Relaxed structures from a DFT study of C on O's site in HfO2 (Pca21)

They can include metastable forms and reference structures, such as a clean host or a free molecule. Learned potentials proposed many of the starting structures, and made any amorphous part.

A periodic cell (CHf32O63, charge -1, net moment 1 μB), relaxed in HSE06:
96
Lattice="10.4923 0 0 5.2462 -10.0601 0 5.2462 0 -10.1175" pbc="T T T"
Hf 10.666 -8.889 -10.101
Hf 15.906 -8.882 -10.112
Hf 13.289 -6.196 -10.105
Hf 10.671 -3.85 -10.11
Hf 15.904 -3.858 -10.116
Hf 8.04 -1.177 -10.111
Hf 13.285 -1.182 -10.098
O 14.527 -9.875 -8.852
O 19.774 -9.871 -8.851
O 17.142 -5.219 -8.863
O 14.524 -4.851 -8.865
O 9.259 -4.82 -8.867
O 11.907 -0.176 -8.853
O 11.892 -5.216 -8.85
O 6.66 -0.195 -8.85
O 11.192 -7.915 -8.288
O 16.43 -7.896 -8.307
O 8.523 -7.208 -8.326
O 13.821 -7.204 -8.304
O 5.947 -2.868 -8.306
O 11.214 -2.826 -8.349
O 8.572 -2.167 -8.307
O 13.826 -2.16 -8.297
Hf 12.942 -8.88 -7.566
Hf 18.188 -8.885 -7.58
Hf 10.304 -6.202 -7.597
Hf 15.579 -6.191 -7.599
Hf 7.702 -3.862 -7.592
Hf 5.07 -1.181 -7.582
Hf 10.328 -1.173 -7.589
Hf 12.93 -3.868 -7.515
O 9.085 -9.873 -6.326
O 14.338 -9.876 -6.326
C 11.75 -5.312 -6.32
O 6.48 -5.236 -6.328
O 9.038 -4.851 -6.326
O 14.431 -4.796 -6.331
O 6.462 -0.214 -6.324
O 11.697 -0.174 -6.323
O 7.158 -7.899 -5.768
O 9.755 -7.239 -5.775
O 15.053 -7.204 -5.799
O 7.166 -2.863 -5.777
O 12.396 -2.774 -5.787
O 4.552 -2.155 -5.758
O 9.772 -2.168 -5.803
O 12.469 -7.992 -5.692
Hf 10.68 -8.883 -5.054
Hf 15.907 -8.889 -5.055
Hf 8.042 -6.209 -5.059
Hf 13.33 -6.2 -5.087
Hf 5.432 -3.858 -5.064
Hf 10.662 -3.854 -5.093
Hf 8.039 -1.169 -5.062
Hf 13.297 -1.148 -5.046
O 9.283 -9.859 -3.782
O 14.525 -9.877 -3.793
O 6.649 -5.223 -3.795
O 11.892 -5.235 -3.798
O 9.275 -4.844 -3.805
O 14.523 -4.84 -3.799
O 6.652 -0.21 -3.783
O 11.902 -0.182 -3.788
O 8.581 -2.176 -3.257
O 5.949 -7.889 -3.241
O 11.185 -7.904 -3.23
O 8.567 -7.194 -3.231
O 13.828 -7.202 -3.194
O 5.952 -2.866 -3.238
O 11.206 -2.856 -3.24
O 3.33 -2.165 -3.242
Hf 7.698 -8.88 -2.517
Hf 12.94 -8.888 -2.525
Hf 5.07 -6.202 -2.519
Hf 10.324 -6.197 -2.541
Hf 7.701 -3.86 -2.535
Hf 12.939 -3.86 -2.541
Hf 5.078 -1.174 -2.524
Hf 10.322 -1.178 -2.524
O 9.079 -9.87 -1.259
O 14.323 -9.874 -1.259
O 6.468 -5.221 -1.26
O 11.704 -5.217 -1.27
O 3.839 -4.84 -1.274
O 9.086 -4.837 -1.271
O 1.211 -0.19 -1.261
O 6.453 -0.189 -1.256
O 7.168 -7.893 -0.706
O 12.407 -7.892 -0.719
O 4.554 -7.189 -0.69
O 9.789 -7.192 -0.715
O 1.92 -2.866 -0.716
O 7.172 -2.858 -0.735
O 4.541 -2.168 -0.719
O 9.79 -2.168 -0.717
Hf 13.284 -6.204 -0.006

A periodic cell (CHf32O63, charge +6), relaxed in DD-RSH-CAM:
96
Lattice="10.4923 0 0 5.2462 -10.0601 0 5.2462 0 -10.1175" pbc="T T T"
Hf 10.625 -8.863 -10.09
Hf 15.902 -8.886 -10.093
Hf 15.933 -3.829 -10.091
Hf 10.57 -3.721 -10.072
O 19.773 -9.865 -8.796
O 14.443 -9.819 -8.833
O 17.235 -5.198 -8.768
O 9.384 -4.922 -8.839
O 14.618 -4.889 -8.806
O 6.629 -0.259 -8.811
O 11.868 -0.178 -8.841
O 8.68 -2.259 -8.457
O 13.944 -2.136 -8.478
O 11.187 -7.921 -8.386
O 8.501 -7.289 -8.371
O 6.018 -2.811 -8.392
O 16.369 -7.879 -8.308
O 11.329 -2.863 -8.338
O 13.69 -7.046 -8.093
O 12.089 -5.461 -8.044
Hf 12.864 -8.999 -7.644
Hf 10.096 -6.404 -7.568
Hf 5.08 -1.201 -7.572
Hf 10.281 -1.161 -7.608
Hf 18.148 -8.956 -7.532
Hf 15.718 -6.208 -7.484
Hf 7.703 -3.783 -7.529
Hf 13.074 -3.526 -7.442
C 12.921 -6.226 -7.27
O 13.699 -5.36 -6.543
O 12.253 -7.011 -6.394
O 11.61 -9.945 -6.276
O 14.219 -9.834 -6.313
O 11.616 -0.198 -6.29
O 6.324 -5.086 -6.174
O 9.046 -4.906 -6.247
O 3.735 -0.02 -6.246
O 14.692 -2.626 -6.103
O 9.594 -2.168 -5.954
O 17.553 -7.806 -5.86
O 6.949 -2.609 -5.905
O 9.634 -7.336 -5.846
O 12.146 -2.937 -5.764
O 14.929 -7.243 -5.677
Hf 15.909 -8.853 -5.012
Hf 13.142 -1.269 -4.974
Hf 7.999 -1.091 -5.042
Hf 10.42 -8.926 -4.923
Hf 7.997 -6.229 -4.94
Hf 5.455 -3.712 -4.855
Hf 10.363 -3.564 -4.752
Hf 13.285 -6.393 -4.609
O 11.874 -5.064 -3.89
O 14.57 -4.952 -3.864
O 14.49 -9.884 -3.759
O 6.592 -0.134 -3.755
O 11.904 -0.144 -3.755
O 9.216 -9.973 -3.74
O 11.572 -7.65 -3.68
O 9.294 -4.947 -3.695
O 6.732 -5.146 -3.597
O 8.822 -2.38 -3.537
O 3.545 -2.34 -3.435
O 6.088 -7.794 -3.285
O 8.819 -7.382 -3.345
O 6.145 -2.729 -3.256
O 11.359 -2.669 -3.248
O 14.005 -7.265 -2.999
Hf 7.706 -8.868 -2.459
Hf 12.946 -8.92 -2.457
Hf 10.406 -6.215 -2.516
Hf 12.978 -3.829 -2.519
Hf 5.096 -1.154 -2.477
Hf 10.347 -1.095 -2.462
Hf 5.206 -6.193 -2.373
Hf 7.792 -3.786 -2.4
O 11.745 -5.195 -1.273
O 3.882 -4.804 -1.286
O 9.1 -9.878 -1.24
O 14.327 -9.861 -1.234
O 9.139 -4.875 -1.242
O 1.212 -0.145 -1.227
O 6.464 -0.144 -1.248
O 6.51 -5.179 -0.948
O 9.696 -2.243 -0.868
O 12.304 -7.815 -0.815
O 1.897 -2.822 -0.795
O 7.096 -2.765 -0.757
O 4.478 -2.165 -0.796
O 7.171 -7.831 -0.715
O 9.738 -7.22 -0.734
O 4.55 -7.172 -0.644
Hf 8.131 -6.174 -0.02
Hf 13.291 -6.177 -0.02
Hf 2.756 -1.176 -0.01
Hf 8.036 -1.133 -0.003

A periodic cell (CHf32O63, charge +5, net moment 1 μB), relaxed in DD-RSH-CAM:
96
Lattice="10.4923 0 0 5.2462 -10.0601 0 5.2462 0 -10.1175" pbc="T T T"
Hf 10.646 -8.892 -10.085
Hf 15.909 -8.889 -10.073
Hf 10.665 -3.804 -10.071
Hf 8.013 -1.111 -10.053
Hf 13.266 -1.139 -10.107
Hf 13.232 -6.208 -10
O 17.092 -5.215 -8.914
O 9.191 -4.778 -8.9
O 19.758 -9.86 -8.826
O 14.484 -9.836 -8.836
O 14.49 -4.813 -8.823
O 6.641 -0.164 -8.821
O 11.882 -0.152 -8.849
O 11.853 -5.171 -8.628
O 11.246 -2.757 -8.386
O 11.202 -7.856 -8.319
O 16.446 -7.876 -8.291
O 8.528 -7.194 -8.327
O 5.93 -2.846 -8.319
O 8.61 -2.156 -8.344
O 13.85 -2.128 -8.341
O 13.824 -7.178 -8.244
Hf 10.162 -6.184 -7.798
Hf 12.95 -8.875 -7.633
Hf 18.171 -8.893 -7.559
Hf 15.589 -6.174 -7.599
Hf 7.663 -3.816 -7.613
Hf 13.015 -3.721 -7.582
Hf 5.091 -1.148 -7.575
Hf 10.321 -1.129 -7.609
O 9.085 -9.868 -6.272
O 14.295 -9.768 -6.297
O 6.466 -5.18 -6.301
O 9.158 -4.879 -6.326
O 14.301 -4.845 -6.3
O 11.714 -0.19 -6.313
O 6.47 -0.074 -6.289
O 9.745 -2.074 -5.873
O 7.261 -7.868 -5.752
O 12.24 -7.554 -5.785
O 15.103 -7.234 -5.767
O 12.267 -2.983 -5.8
O 7.151 -2.794 -5.841
O 4.482 -2.2 -5.849
O 10.052 -7.138 -5.693
C 11.287 -6.608 -5.747
Hf 13.25 -1.25 -5.075
Hf 8.051 -1.123 -5.089
Hf 15.968 -8.932 -5.007
Hf 7.998 -6.147 -4.984
O 11.617 -5.565 -5.003
Hf 5.468 -3.774 -5.03
Hf 10.587 -9.081 -4.91
Hf 13.695 -6.195 -4.882
Hf 10.422 -3.594 -4.835
O 14.528 -9.921 -3.772
O 6.665 -0.189 -3.775
O 11.91 -0.235 -3.774
O 9.261 -9.959 -3.742
O 6.721 -5.199 -3.717
O 9.341 -4.954 -3.709
O 14.626 -4.851 -3.711
O 8.826 -2.388 -3.504
O 3.434 -2.211 -3.379
O 11.236 -7.869 -3.285
O 8.607 -7.303 -3.298
O 6.075 -2.801 -3.296
O 5.979 -7.909 -3.233
O 13.899 -7.213 -3.157
O 11.371 -2.932 -3.183
Hf 7.685 -8.916 -2.479
Hf 12.943 -8.892 -2.482
Hf 7.747 -3.839 -2.465
Hf 5.104 -1.204 -2.488
Hf 10.343 -1.18 -2.489
Hf 10.224 -6.341 -2.38
Hf 5.177 -6.244 -2.373
Hf 13.169 -3.602 -2.195
O 11.751 -5.169 -1.481
O 14.334 -9.891 -1.258
O 9.103 -9.913 -1.227
O 3.879 -4.918 -1.224
O 9.05 -4.897 -1.198
O 1.211 -0.203 -1.233
O 6.457 -0.178 -1.245
O 6.476 -5.19 -1.127
O 4.32 -2.363 -0.927
O 12.337 -7.859 -0.766
O 7.082 -2.776 -0.783
O 9.685 -2.235 -0.814
O 7.127 -7.867 -0.727
O 4.522 -7.201 -0.623
O 9.708 -7.222 -0.647
O 1.831 -2.805 -0.587
Hf 13.215 -6.202 -0.049
Hf 10.6 -3.87 -0.011

A periodic cell (CHf32O63, charge +4), relaxed in DD-RSH-CAM:
96
Lattice="10.4923 0 0 5.2462 -10.0601 0 5.2462 0 -10.1175" pbc="T T T"
Hf 10.659 -8.893 -10.093
Hf 15.917 -8.876 -10.081
Hf 10.672 -3.813 -10.081
Hf 8.025 -1.106 -10.054
Hf 13.273 -1.143 -10.104
Hf 13.254 -6.204 -10.032
O 17.102 -5.213 -8.912
O 9.207 -4.762 -8.885
O 19.772 -9.865 -8.832
O 14.496 -9.831 -8.84
O 14.505 -4.811 -8.827
O 6.654 -0.16 -8.819
O 11.893 -0.147 -8.848
O 11.876 -5.156 -8.695
O 11.241 -2.759 -8.383
O 11.21 -7.865 -8.338
O 16.441 -7.874 -8.287
O 8.536 -7.188 -8.306
O 13.826 -7.174 -8.267
O 5.934 -2.844 -8.318
O 8.606 -2.144 -8.333
O 13.846 -2.129 -8.33
Hf 10.23 -6.181 -7.772
Hf 12.942 -8.852 -7.616
Hf 18.182 -8.879 -7.564
Hf 15.58 -6.177 -7.593
Hf 7.677 -3.821 -7.61
Hf 13.009 -3.734 -7.594
Hf 5.099 -1.148 -7.572
Hf 10.322 -1.127 -7.604
O 9.087 -9.863 -6.282
O 14.296 -9.776 -6.299
O 6.454 -5.178 -6.31
O 14.277 -4.86 -6.3
O 9.133 -4.842 -6.311
O 11.716 -0.19 -6.313
O 6.469 -0.069 -6.29
O 9.756 -2.078 -5.858
O 7.236 -7.872 -5.75
O 12.202 -7.548 -5.774
O 15.071 -7.24 -5.768
C 11.248 -6.481 -5.845
O 12.275 -2.993 -5.805
O 7.14 -2.792 -5.834
O 4.48 -2.202 -5.845
O 9.992 -7.129 -5.645
Hf 13.256 -1.235 -5.085
Hf 8.05 -1.127 -5.083
Hf 15.958 -8.928 -5.013
Hf 8.012 -6.152 -5.011
Hf 5.454 -3.789 -5.033
Hf 10.605 -9.018 -4.932
Hf 13.625 -6.208 -4.88
O 11.571 -5.598 -4.817
Hf 10.443 -3.623 -4.848
O 9.259 -9.931 -3.764
O 14.528 -9.911 -3.771
O 6.669 -0.19 -3.778
O 11.906 -0.236 -3.778
O 6.691 -5.204 -3.744
O 9.289 -4.914 -3.706
O 14.582 -4.84 -3.712
O 8.798 -2.355 -3.47
O 3.416 -2.185 -3.37
O 8.585 -7.269 -3.275
O 6.051 -2.808 -3.292
O 5.968 -7.915 -3.229
O 11.211 -7.922 -3.207
O 13.886 -7.213 -3.155
O 11.359 -2.943 -3.177
Hf 7.692 -8.91 -2.492
Hf 12.944 -8.9 -2.474
Hf 7.733 -3.85 -2.485
Hf 5.1 -1.181 -2.509
Hf 10.342 -1.182 -2.493
Hf 10.242 -6.313 -2.431
Hf 5.165 -6.237 -2.398
Hf 13.174 -3.607 -2.205
O 11.765 -5.171 -1.478
O 14.341 -9.898 -1.259
O 9.11 -9.903 -1.237
O 6.485 -5.194 -1.165
O 3.89 -4.912 -1.216
O 9.065 -4.879 -1.209
O 1.223 -0.204 -1.237
O 6.46 -0.188 -1.243
O 4.34 -2.347 -0.927
O 7.104 -2.79 -0.773
O 9.713 -2.22 -0.791
O 7.15 -7.875 -0.728
O 12.38 -7.879 -0.727
O 9.746 -7.198 -0.668
O 4.542 -7.2 -0.635
O 1.853 -2.808 -0.586
Hf 13.242 -6.207 -0.021
Hf 10.617 -3.871 -0.014

A periodic cell (CHf32O63, charge +3, net moment 1 μB), relaxed in DD-RSH-CAM:
96
Lattice="10.4923 0 0 5.2462 -10.0601 0 5.2462 0 -10.1175" pbc="T T T"
Hf 13.278 -6.192 -10.108
O 14.492 -9.861 -8.887
O 19.756 -9.85 -8.861
O 17.113 -5.2 -8.868
O 9.203 -4.769 -8.937
O 14.508 -4.82 -8.863
O 6.638 -0.179 -8.881
O 11.874 -0.164 -8.881
O 11.874 -5.179 -8.75
O 11.211 -7.883 -8.376
O 13.831 -7.208 -8.352
O 11.22 -2.811 -8.35
O 13.841 -2.127 -8.36
O 16.43 -7.877 -8.319
O 8.538 -7.193 -8.346
O 5.951 -2.828 -8.339
O 8.573 -2.148 -8.325
Hf 10.213 -6.192 -7.844
Hf 12.964 -8.907 -7.692
Hf 13.012 -3.751 -7.661
Hf 18.164 -8.893 -7.605
Hf 15.548 -6.196 -7.585
Hf 7.675 -3.829 -7.61
Hf 5.086 -1.139 -7.613
Hf 10.308 -1.146 -7.624
O 14.301 -9.813 -6.351
O 9.171 -4.897 -6.37
O 9.074 -9.869 -6.307
O 6.436 -5.176 -6.317
O 14.218 -4.875 -6.338
O 11.711 -0.192 -6.341
O 6.466 -0.132 -6.334
C 11.404 -6.676 -5.993
O 12.292 -7.729 -5.864
O 7.244 -7.853 -5.807
O 10.115 -7.165 -5.777
O 15.036 -7.204 -5.773
O 12.324 -3.021 -5.831
O 7.167 -2.834 -5.807
O 4.485 -2.194 -5.85
O 9.781 -2.11 -5.815
Hf 15.936 -8.878 -5.06
Hf 13.245 -1.23 -5.073
Hf 8.054 -1.146 -5.088
Hf 10.603 -9.074 -4.968
Hf 7.999 -6.136 -5.035
Hf 5.436 -3.8 -5.048
Hf 13.439 -6.149 -4.894
Hf 10.562 -3.703 -4.905
O 11.938 -5.103 -3.85
O 9.254 -9.966 -3.793
O 14.513 -9.846 -3.819
O 6.708 -5.19 -3.774
O 9.283 -4.87 -3.786
O 14.618 -4.856 -3.781
O 6.646 -0.193 -3.813
O 11.91 -0.17 -3.815
O 8.635 -7.261 -3.373
O 5.972 -7.865 -3.278
O 11.236 -7.878 -3.325
O 5.979 -2.839 -3.274
O 3.344 -2.221 -3.322
O 8.635 -2.205 -3.347
O 13.867 -7.19 -3.189
O 11.209 -2.778 -3.246
Hf 7.692 -8.872 -2.532
Hf 12.926 -8.875 -2.521
Hf 5.135 -6.202 -2.455
Hf 10.316 -6.232 -2.531
Hf 7.72 -3.813 -2.5
Hf 12.957 -3.832 -2.506
Hf 5.065 -1.208 -2.493
Hf 10.307 -1.106 -2.52
O 9.064 -9.881 -1.282
O 14.316 -9.841 -1.28
O 11.682 -5.199 -1.302
O 3.821 -4.842 -1.3
O 9.072 -4.848 -1.272
O 1.202 -0.157 -1.279
O 6.445 -0.159 -1.288
O 6.463 -5.171 -1.212
O 12.362 -7.86 -0.767
O 7.129 -7.839 -0.782
O 9.737 -7.206 -0.776
O 7.135 -2.803 -0.752
O 4.493 -2.177 -0.755
O 9.745 -2.154 -0.766
O 4.53 -7.147 -0.661
O 1.887 -2.848 -0.743
Hf 13.211 -6.164 -0.056
Hf 5.4 -8.864 -0.016
Hf 10.639 -8.866 -0.011
Hf 5.405 -3.798 -0.002
Hf 10.637 -3.832 -0.019
Hf 2.761 -1.172 -0.018
Hf 8.023 -1.126 -0.025

A periodic cell (CHf32O63, charge +2), relaxed in DD-RSH-CAM:
96
Lattice="10.4923 0 0 5.2462 -10.0601 0 5.2462 0 -10.1175" pbc="T T T"
Hf 10.679 -8.87 -10.088
Hf 15.919 -8.874 -10.109
Hf 13.264 -6.193 -10.056
Hf 18.534 -6.202 -10.115
Hf 10.653 -3.803 -10.084
Hf 8.033 -1.151 -10.106
O 14.524 -9.865 -8.873
O 19.771 -9.859 -8.858
O 17.14 -5.201 -8.905
O 9.271 -4.812 -8.863
O 14.531 -4.819 -8.861
O 11.901 -0.167 -8.862
O 6.658 -0.157 -8.847
O 11.907 -5.193 -8.673
O 5.937 -2.833 -8.368
O 16.481 -7.869 -8.319
O 8.625 -7.172 -8.258
O 13.831 -7.205 -8.287
O 11.223 -2.83 -8.316
O 8.581 -2.163 -8.335
O 13.824 -2.131 -8.329
O 11.207 -7.861 -8.248
Hf 12.969 -8.893 -7.566
Hf 18.209 -8.882 -7.594
Hf 15.568 -6.194 -7.61
Hf 10.303 -6.135 -7.635
Hf 7.649 -3.817 -7.598
Hf 13.005 -3.747 -7.565
Hf 5.095 -1.149 -7.607
Hf 10.321 -1.145 -7.614
O 14.384 -9.878 -6.352
O 9.149 -9.811 -6.313
O 6.373 -5.179 -6.315
O 8.952 -4.864 -6.34
O 14.23 -4.922 -6.33
O 6.471 -0.244 -6.324
O 11.763 -0.203 -6.328
O 4.446 -2.224 -5.867
O 9.726 -2.136 -5.856
O 7.289 -7.88 -5.778
O 15.136 -7.253 -5.811
O 12.321 -2.971 -5.766
O 7.112 -2.847 -5.783
O 12.56 -8.121 -5.651
O 10.248 -6.867 -5.561
C 11.308 -5.808 -5.548
Hf 8.034 -1.152 -5.085
Hf 13.292 -1.181 -5.074
Hf 10.735 -8.944 -5.002
Hf 15.953 -8.932 -5.043
Hf 13.438 -6.381 -5.042
Hf 7.94 -6.131 -5.014
Hf 5.363 -3.835 -5.032
Hf 10.461 -3.746 -4.978
O 11.668 -5.441 -4.191
O 9.276 -9.91 -3.812
O 14.537 -9.892 -3.807
O 6.608 -5.21 -3.759
O 14.474 -4.866 -3.772
O 9.182 -4.85 -3.754
O 6.649 -0.202 -3.79
O 11.908 -0.218 -3.788
O 5.96 -7.89 -3.257
O 8.569 -7.242 -3.305
O 5.942 -2.852 -3.253
O 3.346 -2.172 -3.292
O 8.625 -2.22 -3.325
O 11.187 -7.947 -3.173
O 13.848 -7.213 -3.172
O 11.217 -2.931 -3.209
Hf 7.688 -8.9 -2.517
Hf 12.951 -8.897 -2.501
Hf 10.229 -6.271 -2.507
Hf 5.084 -6.208 -2.467
Hf 7.679 -3.83 -2.491
Hf 13.002 -3.791 -2.472
Hf 5.077 -1.158 -2.514
Hf 10.324 -1.18 -2.513
O 11.712 -5.211 -1.432
O 9.083 -9.875 -1.274
O 14.345 -9.883 -1.273
O 1.21 -0.18 -1.256
O 6.466 -0.18 -1.261
O 6.449 -5.197 -1.181
O 9.055 -4.867 -1.249
O 3.836 -4.844 -1.246
O 9.764 -2.187 -0.751
O 7.157 -7.871 -0.72
O 12.423 -7.89 -0.697
O 4.549 -7.186 -0.67
O 9.754 -7.192 -0.702
O 1.929 -2.856 -0.731
O 7.149 -2.827 -0.724
O 4.513 -2.177 -0.748
Hf 10.65 -3.869 -0.048
Hf 8.036 -1.145 -0.008

A periodic cell (CHf32O63, charge +1, net moment 1 μB), relaxed in DD-RSH-CAM:
96
Lattice="10.4923 0 0 5.2462 -10.0601 0 5.2462 0 -10.1175" pbc="T T T"
Hf 10.673 -8.885 -10.081
Hf 15.922 -8.884 -10.1
Hf 18.563 -6.223 -10.112
Hf 10.66 -3.819 -10.055
Hf 8.041 -1.165 -10.101
Hf 13.281 -1.175 -10.093
Hf 13.247 -6.19 -10.031
O 14.527 -9.863 -8.863
O 17.15 -5.207 -8.94
O 14.545 -4.845 -8.868
O 11.912 -0.163 -8.853
O 19.783 -9.889 -8.848
O 9.281 -4.838 -8.827
O 6.665 -0.173 -8.844
O 11.907 -5.191 -8.687
O 5.953 -2.859 -8.359
O 11.208 -7.863 -8.284
O 16.486 -7.872 -8.337
O 8.602 -7.19 -8.302
O 13.839 -7.192 -8.267
O 11.224 -2.816 -8.31
O 8.591 -2.169 -8.333
O 13.825 -2.175 -8.295
Hf 12.947 -8.877 -7.572
Hf 18.211 -8.88 -7.571
Hf 15.612 -6.181 -7.634
Hf 7.687 -3.841 -7.61
Hf 5.088 -1.189 -7.582
Hf 10.326 -1.138 -7.607
Hf 10.302 -6.187 -7.52
Hf 12.959 -3.804 -7.477
O 9.1 -9.88 -6.325
O 14.339 -9.847 -6.335
O 6.475 -5.219 -6.346
O 9.013 -4.822 -6.296
O 14.412 -4.847 -6.328
O 6.452 -0.2 -6.32
O 11.723 -0.183 -6.329
C 11.722 -5.292 -5.871
O 7.191 -7.917 -5.767
O 15.148 -7.25 -5.84
O 9.773 -7.203 -5.762
O 7.135 -2.836 -5.811
O 12.344 -2.82 -5.752
O 4.506 -2.199 -5.798
O 9.729 -2.079 -5.844
O 12.469 -7.986 -5.717
Hf 13.511 -6.343 -5.094
Hf 5.43 -3.854 -5.054
Hf 13.299 -1.161 -5.059
Hf 8.005 -1.13 -5.076
Hf 10.667 -8.881 -5.042
Hf 15.937 -8.934 -5.042
Hf 8.011 -6.213 -5.045
Hf 10.44 -3.694 -4.976
O 11.804 -5.267 -4.439
O 9.281 -9.873 -3.793
O 14.515 -9.896 -3.792
O 6.64 -5.218 -3.768
O 14.51 -4.855 -3.772
O 6.652 -0.182 -3.774
O 11.893 -0.216 -3.782
O 9.244 -4.889 -3.744
O 8.644 -2.256 -3.351
O 5.965 -2.846 -3.255
O 5.944 -7.902 -3.24
O 11.196 -7.876 -3.232
O 8.534 -7.24 -3.246
O 13.843 -7.203 -3.212
O 11.223 -2.913 -3.194
O 3.348 -2.145 -3.25
Hf 7.677 -8.909 -2.5
Hf 12.944 -8.884 -2.51
Hf 10.209 -6.291 -2.468
Hf 5.094 -6.207 -2.481
Hf 7.683 -3.853 -2.5
Hf 13.012 -3.786 -2.484
Hf 5.09 -1.157 -2.515
Hf 10.312 -1.179 -2.508
O 11.7 -5.196 -1.49
O 9.08 -9.882 -1.263
O 14.322 -9.898 -1.265
O 6.46 -0.172 -1.252
O 6.444 -5.208 -1.182
O 9.041 -4.869 -1.234
O 3.839 -4.848 -1.238
O 1.202 -0.193 -1.25
O 7.158 -7.886 -0.698
O 12.398 -7.87 -0.73
O 4.541 -7.215 -0.707
O 9.748 -7.201 -0.688
O 1.937 -2.868 -0.725
O 7.151 -2.837 -0.731
O 4.531 -2.181 -0.731
O 9.766 -2.193 -0.741
Hf 10.649 -3.876 -0.05

A periodic cell (CHf32O63), relaxed in DD-RSH-CAM:
96
Lattice="10.4923 0 0 5.2462 -10.0601 0 5.2462 0 -10.1175" pbc="T T T"
Hf 10.675 -8.887 -10.072
Hf 15.919 -8.876 -10.108
Hf 18.581 -6.228 -10.101
Hf 10.67 -3.829 -10.05
Hf 8.041 -1.174 -10.103
Hf 13.288 -1.191 -10.067
Hf 13.265 -6.184 -10.045
O 14.531 -9.865 -8.862
O 17.161 -5.208 -8.942
O 14.563 -4.869 -8.885
O 19.787 -9.889 -8.844
O 9.286 -4.834 -8.83
O 6.668 -0.183 -8.845
O 11.914 -0.162 -8.85
O 11.914 -5.196 -8.709
O 5.959 -2.869 -8.353
O 11.208 -7.884 -8.272
O 16.477 -7.877 -8.341
O 8.582 -7.202 -8.306
O 13.839 -7.197 -8.274
O 11.217 -2.818 -8.302
O 8.588 -2.166 -8.329
O 13.823 -2.171 -8.268
Hf 12.945 -8.883 -7.57
Hf 18.211 -8.876 -7.57
Hf 15.617 -6.184 -7.638
Hf 7.701 -3.85 -7.615
Hf 5.074 -1.206 -7.58
Hf 10.329 -1.136 -7.601
Hf 10.341 -6.184 -7.48
Hf 12.914 -3.849 -7.4
O 6.493 -5.227 -6.353
O 9.1 -9.877 -6.324
O 14.34 -9.85 -6.332
O 9.017 -4.828 -6.305
O 14.461 -4.828 -6.342
O 6.457 -0.214 -6.32
O 11.711 -0.165 -6.326
C 11.724 -5.296 -5.993
O 7.171 -7.91 -5.767
O 15.131 -7.241 -5.846
O 7.145 -2.846 -5.804
O 4.522 -2.181 -5.768
O 9.726 -2.089 -5.842
O 12.478 -8.009 -5.703
O 9.734 -7.242 -5.744
O 12.348 -2.747 -5.729
Hf 13.471 -6.299 -5.123
Hf 8.015 -6.211 -5.054
Hf 5.441 -3.852 -5.064
Hf 8.01 -1.135 -5.073
Hf 10.677 -8.883 -5.044
Hf 15.925 -8.917 -5.044
Hf 10.499 -3.724 -5.027
Hf 13.303 -1.129 -5.045
O 11.765 -5.31 -4.404
O 9.285 -9.859 -3.779
O 14.516 -9.89 -3.789
O 6.625 -5.218 -3.778
O 9.229 -4.862 -3.767
O 14.492 -4.841 -3.79
O 6.653 -0.193 -3.769
O 11.891 -0.2 -3.775
O 8.615 -2.223 -3.312
O 5.937 -7.894 -3.235
O 11.188 -7.897 -3.218
O 8.523 -7.219 -3.236
O 13.83 -7.191 -3.22
O 5.955 -2.852 -3.248
O 11.206 -2.915 -3.2
O 3.338 -2.134 -3.227
Hf 7.676 -8.897 -2.492
Hf 12.945 -8.882 -2.51
Hf 10.226 -6.266 -2.521
Hf 5.079 -6.198 -2.493
Hf 7.682 -3.853 -2.508
Hf 12.991 -3.802 -2.518
Hf 5.089 -1.159 -2.508
Hf 10.307 -1.181 -2.505
O 11.698 -5.198 -1.486
O 9.074 -9.884 -1.259
O 14.316 -9.903 -1.258
O 9.053 -4.86 -1.253
O 6.449 -5.212 -1.194
O 3.838 -4.846 -1.25
O 1.197 -0.189 -1.248
O 6.454 -0.17 -1.248
O 7.165 -7.891 -0.686
O 12.409 -7.872 -0.724
O 4.55 -7.218 -0.715
O 9.76 -7.197 -0.716
O 1.94 -2.872 -0.734
O 7.159 -2.842 -0.728
O 4.545 -2.176 -0.714
O 9.777 -2.191 -0.726
Hf 10.656 -3.884 -0.052
